Crystal record: Ba2Al3InO8 (P3)

Ba2Al3InO8 was modelled from BaAl2O4 (P6322) by replacing 25% of the Al by Ga in an ordered pattern, then replacing Ga by In.

Structure relaxed by HSE06 in our DFT code. Relaxed separately: r2SCAN (our DFT code) and the machine-learned potential MACE-MPA-0.

Computing times, on virtual CPUs of a shared AMD EPYC server
Method | k-points | One run
HSE06 (our DFT code) | 5×5×3 | 1.7 min on 2 CPUs
HSE06 (VASP) | 3×3×2 | not given
r2SCAN (our DFT code) | 5×5×3 | 64 s on 1 CPU
revTPSS (VASP) | 5×5×3 | not given
OFR2 (VASP) | 5×5×3 | not given
HISS (our DFT code) | 3×3×2 | 70 s on 1 CPU
HSE06+BSE (VASP) | 5×5×3 | not given
MACE-MPA-0 | n/a | under 1 s on 1 CPU
One run is the wall time to compute the 14-atom cell from scratch, at fixed geometry with those k-points, plus any analysis of its bands, orbitals and charges, which differs between methods. Semilocal runs correct the energies, forces and stresses of HSE06 (VASP) for a coarse k-mesh, and a single run's time leaves them out. The time of a method with +BSE in its name includes its semilocal bands and screening, but not the run whose gap it borrows.

A machine-learned potential finds that this structure, once disturbed, distorts and gains at least 15 meV per atom.

data_Ba2Al3InO8
_symmetry_space_group_name_H-M 'P3'
_symmetry_Int_Tables_number 143
_cell_length_a 5.332
_cell_length_b 5.332
_cell_length_c 9.056
_cell_angle_alpha 90
_cell_angle_beta 90
_cell_angle_gamma 120
loop_
_atom_site_label
_atom_site_fract_x
_atom_site_fract_y
_atom_site_fract_z
O1 0.3333 0.6667 0.2616
O2 0.6667 0.3333 0.7476
O3 0.3376 0.2975 0.9954
O4 0.0001 0.3641 0.5048
In1 0.3333 0.6667 0.0397
Al1 0.6667 0.3333 0.5554
Al2 0.3333 0.6667 0.4531
Al3 0.6667 0.3333 0.9388
Ba1 0 0 0.2564
Ba2 0 0 0.7469

Property | Method and value
Band gap (eV) | HSE06 gives 4.57, r2SCAN gives 3.45
Formation energy (eV/atom) | HSE06 gives −2.809, r2SCAN gives −2.972
Volume per atom (Å³) | HSE06 gives 15.93, r2SCAN gives 15.89, MACE-MPA-0 gives 16.54
Harmonic-mean electron mass (m_e) | r2SCAN gives 0.493

In HSE06 the gap is indirect; the conduction edge is mainly O s, O p and In s. Excitons were added by the Bethe-Salpeter equation (HSE06+BSE, in VASP), on r2SCAN bands moved rigidly to the gap of HSE06. In tests, such excitons' binding energies lay 10 to 90% above those of published calculations. The ions are held still. In a polar crystal their screening weakens the real binding, at times severalfold if it is well under 1 eV. The equation's k-mesh and limited bands can put its refractive index 5% off, or 10% near the absorption edge. HSE06's gap is often 1 to 3 eV too narrow in a wide-gap crystal, and about 1 eV in a thin film, which puts the excitons too low by as much, and an index up to 15% too high. In HSE06+BSE, the lowest direct exciton's binding energy is 0.88 eV, the lowest bright exciton's energy is 3.82 eV and the mean refractive index at 589 nm is 1.81. The binding energy counts from the smallest direct gap, and that exciton is bright.

At 0 K, PBEsol in our DFT code finds it unstable, with imaginary vibration at the zone centre (down to 79i cm⁻¹).